Relaxed structures: BN

In a sheet of BN, a fraction x of the B atoms was replaced by Al. Every composition used one cell of 8 atoms with 4 of these sites, and the atoms and the in-plane lattice relaxed.

A sheet of AlB3N4, unstable to distortion according to a learned potential, relaxed in PBEsol (VASP):
8
Lattice="-2.6713 -4.6269 0 5.3427 0 0 0 0 13" pbc="T T F"
N 0 -3.085 6.5
N 2.671 -2.921 6.5
B 1.363 -2.297 6.5
B 3.979 -2.297 6.5
N 1.478 -0.853 6.5
N 3.865 -0.853 6.5
Al 0 0 6.5
B 2.671 -0.032 6.5

A sheet of AlBN2, relaxed in PBEsol (VASP):
8
Lattice="-2.9339 -4.882 0 5.6949 0.0998 0 0 0 13" pbc="T T F"
N 2.652 -3.251 6.5
N 0.121 -3.118 6.5
B 1.357 -2.405 6.5
Al 4.211 -2.351 6.5
N 1.271 -0.86 6.5
N 4.435 -0.627 6.5
Al 2.831 0.04 6.5
B 5.671 0.086 6.5

A sheet of Al3BN4, unstable to distortion according to a learned potential, relaxed in PBEsol (VASP):
8
Lattice="-2.9675 -5.1398 0 5.9349 0 0 0 0 13" pbc="T T F"
Al -2.96 -5.135 6.5
Al -0.008 -5.135 6.5
N 0.172 -3.327 6.5
N 2.796 -3.327 6.5
Al -1.484 -2.579 6.5
B 1.484 -2.57 6.5
N 1.484 -1.055 6.5
N 4.451 -0.857 6.5
